Relaxed structures: Ni2B

In Ni2B, one Ni atom in 16 was replaced by Ge or Ag. All runs used one cell of 24 atoms, in which the atoms and the lattice relaxed.

Ni2B (I4/mcm), relaxed in optPBE-vdW (VASP):
{"group": "I4/mcm", "cell": {"a": 4.989, "c": 4.292}, "sites": [["B", "4a", 0, 0, 0.25], ["Ni", "8h", 0.1698, 0.3302, 0]]}

Ni2B (I4/mcm), relaxed in HSE12s (our DFT code):
{"group": "I4/mcm", "cell": {"a": 4.876, "c": 4.245}, "sites": [["B", "4a", 0, 0, 0.25], ["Ni", "8h", 0.1711, 0.3289, 0]]}

Ge substituting for Ni in Ni2B (I4/mcm), 1 in 16, relaxed in r2SCAN (our DFT code):
{"group": "Imm2", "cell": {"a": 7.105, "b": 8.45, "c": 6.957}, "sites": [["B", "8e", 0.2303, 0.3595, 0.255], ["B", "8e", 0.2474, 0.3785, 0.7496], ["Ge", "2a", 0, 0, 0.6614], ["Ni", "2a", 0, 0, 0.3363], ["Ni", "2b", 0, 0.5, 0.3295], ["Ni", "2b", 0, 0.5, 0.6704], ["Ni", "4c", 0.1685, 0.5, 0.0045], ["Ni", "4c", 0.1712, 0, 0.9915], ["Ni", "4d", 0, 0.2418, 0.8249], ["Ni", "4d", 0, 0.2432, 0.1643], ["Ni", "8e", 0.1687, 0.2492, 0.5034]]}

Ge substituting for Ni in Ni2B (I4/mcm), 1 in 16, relaxed in PBEsol (our DFT code):
{"group": "Imm2", "cell": {"a": 7.093, "b": 8.443, "c": 6.944}, "sites": [["B", "8e", 0.2303, 0.3597, 0.2549], ["B", "8e", 0.2475, 0.3783, 0.7497], ["Ge", "2a", 0, 0, 0.6609], ["Ni", "2a", 0, 0, 0.3358], ["Ni", "2b", 0, 0.5, 0.3299], ["Ni", "2b", 0, 0.5, 0.6707], ["Ni", "4c", 0.1684, 0.5, 0.0047], ["Ni", "4c", 0.1712, 0, 0.9916], ["Ni", "4d", 0, 0.2417, 0.8249], ["Ni", "4d", 0, 0.2433, 0.1642], ["Ni", "8e", 0.1687, 0.2492, 0.5033]]}

Ge substituting for Ni in Ni2B (I4/mcm), 1 in 16, relaxed in optPBE-vdW (VASP):
{"group": "Imm2", "cell": {"a": 7.206, "b": 8.601, "c": 7.048}, "sites": [["B", "8e", 0.2292, 0.356, 0.2551], ["B", "8e", 0.2473, 0.3796, 0.7495], ["Ge", "2a", 0, 0, 0.6629], ["Ni", "2a", 0, 0, 0.3372], ["Ni", "2b", 0, 0.5, 0.3272], ["Ni", "2b", 0, 0.5, 0.6705], ["Ni", "4c", 0.1694, 0.5, 0.0057], ["Ni", "4c", 0.1721, 0, 0.9896], ["Ni", "4d", 0, 0.2418, 0.1645], ["Ni", "4d", 0, 0.2422, 0.8244], ["Ni", "8e", 0.1693, 0.2495, 0.5038]]}

Ge substituting for Ni in Ni2B (I4/mcm), 1 in 16, relaxed in r2SCAN+rVV10 (our DFT code):
{"group": "Imm2", "cell": {"a": 7.09, "b": 8.42, "c": 6.943}, "sites": [["B", "8e", 0.2304, 0.36, 0.255], ["B", "8e", 0.2475, 0.3783, 0.7496], ["Ge", "2a", 0, 0, 0.6611], ["Ni", "2a", 0, 0, 0.3362], ["Ni", "2b", 0, 0.5, 0.33], ["Ni", "2b", 0, 0.5, 0.6701], ["Ni", "4c", 0.168, 0.5, 0.0043], ["Ni", "4c", 0.1709, 0, 0.9918], ["Ni", "4d", 0, 0.242, 0.8252], ["Ni", "4d", 0, 0.2434, 0.1641], ["Ni", "8e", 0.1684, 0.2491, 0.5034]]}

Ge substituting for Ni in Ni2B (I4/mcm), 1 in 16, relaxed in HSE06 (our DFT code):
{"group": "Imm2", "cell": {"a": 7.083, "b": 8.493, "c": 6.921}, "sites": [["B", "8e", 0.228, 0.3571, 0.2561], ["B", "8e", 0.2469, 0.3798, 0.7489], ["Ge", "2a", 0, 0, 0.6623], ["Ni", "2a", 0, 0, 0.3363], ["Ni", "2b", 0, 0.5, 0.3272], ["Ni", "2b", 0, 0.5, 0.6709], ["Ni", "4c", 0.1706, 0.5, 0.0056], ["Ni", "4c", 0.1726, 0, 0.9895], ["Ni", "4d", 0, 0.2414, 0.8239], ["Ni", "4d", 0, 0.2421, 0.1649], ["Ni", "8e", 0.1693, 0.2489, 0.504]]}

Ge substituting for Ni in Ni2B (I4/mcm), 1 in 16, relaxed in HSE12s (our DFT code):
{"group": "Imm2", "cell": {"a": 7.056, "b": 8.466, "c": 6.893}, "sites": [["B", "8e", 0.2275, 0.3561, 0.2566], ["B", "8e", 0.2468, 0.3803, 0.7486], ["Ge", "2a", 0, 0, 0.663], ["Ni", "2a", 0, 0, 0.3369], ["Ni", "2b", 0, 0.5, 0.3262], ["Ni", "2b", 0, 0.5, 0.6706], ["Ni", "4c", 0.1709, 0.5, 0.0056], ["Ni", "4c", 0.1732, 0, 0.9892], ["Ni", "4d", 0, 0.2414, 0.8235], ["Ni", "4d", 0, 0.2416, 0.1647], ["Ni", "8e", 0.1693, 0.2486, 0.504]]}

Ag substituting for Ni in Ni2B (I4/mcm), 1 in 16, relaxed in r2SCAN (our DFT code):
{"group": "Imm2", "cell": {"a": 7.078, "b": 8.541, "c": 7.003}, "sites": [["Ag", "2a", 0, 0, 0.6611], ["B", "8e", 0.2357, 0.3618, 0.2551], ["B", "8e", 0.2477, 0.3774, 0.7506], ["Ni", "2a", 0, 0, 0.313], ["Ni", "2b", 0, 0.5, 0.3281], ["Ni", "2b", 0, 0.5, 0.6658], ["Ni", "4c", 0.1667, 0.5, 0.0004], ["Ni", "4c", 0.173, 0, 0.9963], ["Ni", "4d", 0, 0.2484, 0.1686], ["Ni", "4d", 0, 0.2562, 0.8335], ["Ni", "8e", 0.1703, 0.2508, 0.5029]]}

Ag substituting for Ni in Ni2B (I4/mcm), 1 in 16, relaxed in PBEsol (our DFT code):
{"group": "Imm2", "cell": {"a": 7.059, "b": 8.524, "c": 6.992}, "sites": [["Ag", "2a", 0, 0, 0.6616], ["B", "8e", 0.2365, 0.3628, 0.2548], ["B", "8e", 0.2479, 0.3772, 0.7505], ["Ni", "2a", 0, 0, 0.3138], ["Ni", "2b", 0, 0.5, 0.3286], ["Ni", "2b", 0, 0.5, 0.6659], ["Ni", "4c", 0.1667, 0.5, 0.0004], ["Ni", "4c", 0.1726, 0, 0.9967], ["Ni", "4d", 0, 0.2486, 0.1685], ["Ni", "4d", 0, 0.2561, 0.8337], ["Ni", "8e", 0.1701, 0.2507, 0.5025]]}

Ag substituting for Ni in Ni2B (I4/mcm), 1 in 16, relaxed in optPBE-vdW (VASP):
{"group": "Imm2", "cell": {"a": 7.169, "b": 8.696, "c": 7.091}, "sites": [["Ag", "2a", 0, 0, 0.6619], ["B", "8e", 0.2355, 0.3596, 0.2555], ["B", "8e", 0.2476, 0.3779, 0.7506], ["Ni", "2a", 0, 0, 0.312], ["Ni", "2b", 0, 0.5, 0.326], ["Ni", "2b", 0, 0.5, 0.6657], ["Ni", "4c", 0.1676, 0.5, 0.0003], ["Ni", "4c", 0.1743, 0, 0.995], ["Ni", "4d", 0, 0.248, 0.1694], ["Ni", "4d", 0, 0.2565, 0.8331], ["Ni", "8e", 0.1708, 0.2506, 0.5036]]}

Ag substituting for Ni in Ni2B (I4/mcm), 1 in 16, relaxed in r2SCAN+rVV10 (our DFT code):
{"group": "Imm2", "cell": {"a": 7.062, "b": 8.511, "c": 6.988}, "sites": [["Ag", "2a", 0, 0, 0.6609], ["B", "8e", 0.2359, 0.3623, 0.255], ["B", "8e", 0.2477, 0.3773, 0.7506], ["Ni", "2a", 0, 0, 0.3133], ["Ni", "2b", 0, 0.5, 0.3287], ["Ni", "2b", 0, 0.5, 0.6657], ["Ni", "4c", 0.1665, 0.5, 0.0005], ["Ni", "4c", 0.1725, 0, 0.9965], ["Ni", "4d", 0, 0.2484, 0.1682], ["Ni", "4d", 0, 0.2561, 0.8338], ["Ni", "8e", 0.1699, 0.2508, 0.5027]]}

Ag substituting for Ni in Ni2B (I4/mcm), 1 in 16, relaxed in HSE06 (our DFT code):
{"group": "Imm2", "cell": {"a": 7.052, "b": 8.609, "c": 6.961}, "sites": [["Ag", "2a", 0, 0, 0.6623], ["B", "8e", 0.2337, 0.3601, 0.2561], ["B", "8e", 0.2465, 0.3784, 0.7506], ["Ni", "2a", 0, 0, 0.311], ["Ni", "2b", 0, 0.5, 0.3244], ["Ni", "2b", 0, 0.5, 0.6651], ["Ni", "4c", 0.1683, 0.5, 0.9989], ["Ni", "4c", 0.1754, 0, 0.9951], ["Ni", "4d", 0, 0.2479, 0.1707], ["Ni", "4d", 0, 0.2563, 0.8323], ["Ni", "8e", 0.1715, 0.2506, 0.5042]]}

Ag substituting for Ni in Ni2B (I4/mcm), 1 in 16, relaxed in HSE12s (our DFT code):
{"group": "Imm2", "cell": {"a": 7.027, "b": 8.607, "c": 6.924}, "sites": [["Ag", "2a", 0, 0, 0.6623], ["B", "8e", 0.2325, 0.3584, 0.2569], ["B", "8e", 0.2459, 0.379, 0.7506], ["Ni", "2a", 0, 0, 0.3096], ["Ni", "2b", 0, 0.5, 0.3225], ["Ni", "2b", 0, 0.5, 0.6644], ["Ni", "4c", 0.1688, 0.5, 0.9985], ["Ni", "4c", 0.1765, 0, 0.994], ["Ni", "4d", 0, 0.2474, 0.1712], ["Ni", "4d", 0, 0.2564, 0.8319], ["Ni", "8e", 0.1718, 0.2505, 0.505]]}
